Relaxed structures: CaRh6As4

One point defect at a time was put into CaRh6As4: As vacancy (6-fold site); Rh vacancy (4-fold site); H interstitial. The perfect cell has 33 atoms. Its lattice was held, and the atoms relaxed.

CaRh6As4 (P-6m2), relaxed in r2SCAN+D3(BJ)-ATM:
{"group": "P-6m2", "cell": {"a": 7.211, "c": 3.757}, "sites": [["As", "1c", "1/3", "2/3", 0], ["As", "3k", 0.3762, 0.1881, 0.5], ["Ca", "1a", 0, 0, 0], ["Rh", "3j", 0.5348, 0.0696, 0], ["Rh", "3k", 0.1999, 0.3997, 0.5]]}

A neutral As vacancy (6-fold site) in CaRh6As4 (P-6m2), 33-atom cell, relaxed in r2SCAN:
32
Lattice="7.2311 0 3.7693 -3.6155 6.2623 3.7693 -3.6155 -6.2623 3.7693" pbc="T T T"
Rh -1.414 -3.33 3.744
As 3.597 -2.077 3.769
Ca 0.037 -0.021 3.769
Rh -3.604 0.424 3.778
Rh 3.595 0.421 3.81
Rh -2.17 2.909 3.761
Rh 2.177 2.89 3.795
As -1.426 -5.075 5.639
Rh 3.639 -3.7 5.642
Rh 5.085 -1.222 5.649
As -5.199 1.198 5.641
As 5.18 1.197 5.643
As -3.592 3.928 5.622
Rh -1.417 5.031 5.611
Rh -3.575 -3.77 5.656
As 0.067 -2.49 5.669
Rh -2.138 -1.281 5.652
Rh 2.165 -1.289 5.697
Rh -5.073 -1.246 5.654
As 2.033 1.147 5.686
As -2.062 1.178 5.665
Rh -0.015 2.469 5.659
As 3.594 3.904 5.667
Rh 1.408 4.961 5.666
Ca 3.493 -6.148 7.46
As -3.589 -2.062 7.535
As 3.607 -2.123 7.542
Rh -3.617 0.448 7.485
Rh -2.183 2.939 7.498
Rh 2.188 2.912 7.539
Rh 1.419 -3.354 7.593
Ca -0.16 0.049 7.617

A neutral As vacancy (6-fold site) in CaRh6As4 (P-6m2), 33-atom cell, relaxed in PBEsol:
32
Lattice="7.1807 0 3.7552 -3.5903 6.2186 3.7552 -3.5903 -6.2186 3.7552" pbc="T T T"
Rh -1.409 -3.309 3.729
Rh -2.153 2.888 3.748
As 3.573 -2.063 3.755
Ca 0.034 -0.019 3.755
Rh -3.578 0.421 3.763
Rh 3.573 0.422 3.788
Rh 2.161 2.875 3.782
As -1.413 -5.033 5.619
Rh -3.552 -3.742 5.636
Rh 3.603 -3.684 5.619
As 0.062 -2.478 5.647
Rh -2.126 -1.272 5.63
Rh -5.03 -1.241 5.633
Rh 5.04 -1.221 5.627
As -5.152 1.193 5.622
As -2.055 1.176 5.644
As 5.135 1.191 5.622
Rh -0.013 2.465 5.639
As -3.57 3.887 5.605
As 3.572 3.866 5.644
Rh 1.401 4.941 5.646
Rh -1.409 4.993 5.595
Rh 2.152 -1.276 5.671
As 2.029 1.148 5.661
Ca 3.475 -6.111 7.436
As 3.582 -2.107 7.512
As -3.565 -2.048 7.509
Rh -3.591 0.444 7.465
Rh -2.169 2.913 7.477
Rh 2.171 2.892 7.51
Rh 1.41 -3.331 7.556
Ca -0.151 0.047 7.584

A neutral As vacancy (6-fold site) in CaRh6As4 (P-6m2), 33-atom cell, relaxed in r2SCAN+D3(BJ)-ATM:
32
Lattice="7.2112 0 3.7565 -3.6056 6.2451 3.7565 -3.6056 -6.2451 3.7565" pbc="T T T"
Rh -1.412 -3.323 3.729
Rh -2.163 2.901 3.75
As 3.588 -2.072 3.757
Ca 0.035 -0.02 3.757
Rh -3.594 0.423 3.763
Rh 3.589 0.421 3.795
Rh 2.172 2.885 3.784
As -1.423 -5.06 5.62
Rh -3.565 -3.761 5.638
Rh 3.62 -3.699 5.622
As 0.065 -2.483 5.649
Rh -2.131 -1.277 5.631
Rh -5.059 -1.243 5.635
Rh 5.07 -1.221 5.63
As -5.186 1.193 5.622
As -2.056 1.175 5.645
As 5.165 1.193 5.624
Rh -0.013 2.464 5.64
As -3.583 3.917 5.603
As 3.585 3.895 5.648
Rh -1.415 5.018 5.594
Rh 1.408 4.959 5.647
Rh 2.158 -1.284 5.676
As 2.028 1.145 5.666
Ca 3.484 -6.133 7.436
As -3.579 -2.055 7.51
As 3.596 -2.118 7.516
Rh -3.603 0.447 7.463
Rh -2.176 2.927 7.475
Rh 2.18 2.905 7.513
Rh 1.417 -3.348 7.563
Ca -0.158 0.049 7.591

A neutral Rh vacancy (4-fold site) in CaRh6As4 (P-6m2), 33-atom cell, relaxed in r2SCAN:
32
Lattice="7.2311 0 3.7693 -3.6155 6.2623 3.7693 -3.6155 -6.2623 3.7693" pbc="T T T"
Rh -2.198 2.929 3.74
Rh -1.423 -3.341 3.757
Rh 1.436 -3.346 3.788
As -3.656 -2.056 3.814
Ca -0.002 0.001 3.769
Rh -3.636 0.439 3.799
Rh 3.615 0.429 3.75
Rh 2.182 2.903 3.782
As -1.568 -5.085 5.645
Rh -3.602 -3.738 5.647
As 5.221 1.198 5.638
Rh -0.019 2.508 5.642
As 3.645 3.922 5.647
Rh -1.461 5.004 5.641
Rh 1.428 5.012 5.634
As 1.578 -5.086 5.654
Rh 3.605 -3.743 5.674
As 0.004 -2.362 5.663
Rh -2.179 -1.274 5.661
Rh 2.167 -1.237 5.667
Rh 5.049 -1.237 5.666
As -5.19 1.145 5.661
As -2.043 1.142 5.67
As 2.047 1.195 5.655
As -3.627 3.892 5.653
Rh 1.432 -3.335 7.546
As -3.663 -2.068 7.494
Ca -7.176 -0.046 7.515
Rh -3.627 0.427 7.531
Rh 2.185 2.914 7.539
As 0.005 4.172 7.539
Ca 0.067 -0.025 7.562

A neutral Rh vacancy (4-fold site) in CaRh6As4 (P-6m2), 33-atom cell, relaxed in PBEsol:
32
Lattice="7.1807 0 3.7552 -3.5903 6.2186 3.7552 -3.5903 -6.2186 3.7552" pbc="T T T"
Rh -1.417 -3.321 3.75
Rh 3.59 0.424 3.741
Rh -2.181 2.904 3.736
Rh 1.428 -3.321 3.77
Ca -0.004 0.002 3.755
Rh -3.606 0.437 3.775
Rh 2.168 2.887 3.761
As -1.551 -5.041 5.626
As 1.559 -5.046 5.633
Rh -3.584 -3.707 5.629
As 0 -2.355 5.639
Rh -2.172 -1.261 5.636
Rh 2.154 -1.232 5.642
Rh 5.01 -1.238 5.648
As -5.145 1.121 5.64
As -2.036 1.148 5.645
As 2.044 1.194 5.631
As 5.168 1.189 5.621
Rh -0.013 2.499 5.618
As -3.602 3.851 5.635
As 3.638 3.895 5.626
Rh -1.446 4.97 5.624
Rh 1.423 4.972 5.612
Rh 3.586 -3.718 5.653
Rh 1.421 -3.32 7.514
As -3.641 -2.047 7.462
Ca -7.136 -0.042 7.494
Ca 0.059 -0.018 7.527
Rh -3.595 0.43 7.507
Rh 2.173 2.891 7.51
As 0.009 4.141 7.51
As 3.542 -2.042 7.559

A neutral Rh vacancy (4-fold site) in CaRh6As4 (P-6m2), 33-atom cell, relaxed in r2SCAN+D3(BJ)-ATM:
32
Lattice="7.2112 0 3.7565 -3.6056 6.2451 3.7565 -3.6056 -6.2451 3.7565" pbc="T T T"
Rh -1.421 -3.334 3.745
Rh 3.606 0.429 3.738
Rh -2.192 2.922 3.726
Rh 1.432 -3.337 3.775
As -3.649 -2.049 3.803
Ca -0.003 0.002 3.757
Rh -3.627 0.437 3.787
Rh 2.177 2.898 3.768
As -1.563 -5.07 5.627
As 1.575 -5.073 5.635
Rh -3.593 -3.728 5.629
As 0.003 -2.356 5.643
Rh -2.173 -1.27 5.641
Rh 2.159 -1.232 5.644
Rh 5.036 -1.234 5.648
As -5.178 1.129 5.642
As -2.038 1.14 5.65
As 2.043 1.194 5.635
As 5.205 1.195 5.62
Rh -0.019 2.501 5.622
As -3.618 3.879 5.634
As 3.645 3.92 5.627
Rh -1.459 4.991 5.625
Rh 1.426 4.998 5.613
Rh 3.596 -3.734 5.656
Rh 1.43 -3.324 7.521
As -3.655 -2.06 7.466
Ca -7.158 -0.046 7.492
Ca 0.066 -0.023 7.534
Rh -3.618 0.424 7.505
Rh 2.179 2.905 7.513
As 0.007 4.159 7.513

A neutral H interstitial in CaRh6As4 (P-6m2), 33-atom cell, relaxed in r2SCAN:
34
Lattice="7.2311 0 3.7693 -3.6155 6.2623 3.7693 -3.6155 -6.2623 3.7693" pbc="T T T"
Rh -2.187 2.999 3.733
Rh -1.388 -3.387 3.769
As -3.488 -2.175 3.769
As 3.591 -2.104 3.79
Ca 0.016 -0.035 3.787
Rh 3.529 0.374 3.805
Rh -3.483 0.467 3.76
Rh -5.121 -1.225 5.445
Rh 5.074 -1.279 5.638
As -5.187 1.185 5.632
As -2.056 1.194 5.622
Rh -0.022 2.513 5.635
As -3.603 3.899 5.642
As 3.584 3.896 5.64
As -1.575 -5.113 5.666
As 1.541 -5.099 5.686
Rh -3.599 -3.776 5.67
Rh 3.611 -3.764 5.656
As -0.016 -2.383 5.676
Rh -2.178 -1.266 5.652
As 2.021 1.19 5.668
As 5.214 1.151 5.654
Rh -1.459 5.003 5.654
Rh 1.416 5.004 5.673
Rh 2.104 -1.236 5.862
Rh 1.457 -3.5 7.548
Rh -1.42 -3.339 7.537
As -3.626 -2.079 7.518
H 1.681 -0.985 7.539
Ca -7.205 -0.018 7.521
Ca -0.187 0.094 7.539
Rh -3.613 0.407 7.527
Rh 2.17 2.879 7.54
Rh -2.171 2.904 7.551

A neutral H interstitial in CaRh6As4 (P-6m2), 33-atom cell, relaxed in PBEsol:
34
Lattice="7.1807 0 3.7552 -3.5903 6.2186 3.7552 -3.5903 -6.2186 3.7552" pbc="T T T"
Rh -3.484 0.454 3.745
Rh -2.172 2.962 3.723
Rh -1.381 -3.362 3.755
Rh 1.432 -3.334 3.768
As -3.475 -2.153 3.755
As 3.568 -2.089 3.773
Ca 0.013 -0.031 3.771
Rh 3.518 0.379 3.787
Rh -5.074 -1.224 5.458
As -1.557 -5.07 5.643
Rh -3.577 -3.744 5.648
Rh 3.585 -3.736 5.635
Rh -2.164 -1.257 5.631
Rh 5.032 -1.269 5.618
As -5.144 1.179 5.612
As -2.051 1.189 5.603
As 2.018 1.184 5.646
As 5.164 1.15 5.633
Rh -0.02 2.497 5.616
As -3.58 3.863 5.622
As 3.562 3.859 5.619
Rh -1.444 4.966 5.633
Rh 1.406 4.967 5.65
As 1.523 -5.058 5.663
As -0.015 -2.374 5.654
Rh 2.101 -1.233 5.808
Rh 1.443 -3.449 7.521
Rh -1.415 -3.321 7.51
As -3.599 -2.066 7.493
H 1.69 -0.99 7.51
Ca -7.159 -0.017 7.495
Ca -0.182 0.091 7.51
Rh -3.589 0.407 7.498
Rh 2.157 2.865 7.511

A neutral H interstitial in CaRh6As4 (P-6m2), 33-atom cell, relaxed in r2SCAN+D3(BJ)-ATM:
34
Lattice="7.2112 0 3.7565 -3.6056 6.2451 3.7565 -3.6056 -6.2451 3.7565" pbc="T T T"
Rh -3.477 0.463 3.747
Rh -2.181 2.987 3.72
Rh -1.385 -3.377 3.757
As -3.48 -2.168 3.757
As 3.581 -2.098 3.778
Ca 0.016 -0.034 3.774
Rh 3.522 0.374 3.793
Rh -5.107 -1.222 5.432
As -1.57 -5.098 5.647
Rh 3.601 -3.756 5.637
Rh -2.17 -1.261 5.633
Rh 5.061 -1.275 5.619
As 5.2 1.148 5.635
As -5.173 1.181 5.614
As -2.051 1.192 5.603
As 2.016 1.186 5.648
Rh -0.022 2.505 5.616
As -3.593 3.888 5.622
As 3.574 3.885 5.621
Rh -1.456 4.99 5.635
As 1.536 -5.086 5.667
Rh -3.589 -3.767 5.651
As -0.016 -2.376 5.656
Rh 1.414 4.991 5.653
Rh 2.098 -1.232 5.837
Rh 1.454 -3.486 7.523
Rh -1.417 -3.331 7.511
As -3.616 -2.073 7.492
H 1.676 -0.982 7.513
Ca -7.185 -0.018 7.496
Ca -0.186 0.094 7.513
Rh -3.604 0.407 7.501
Rh -2.166 2.897 7.525
Rh 2.164 2.871 7.515
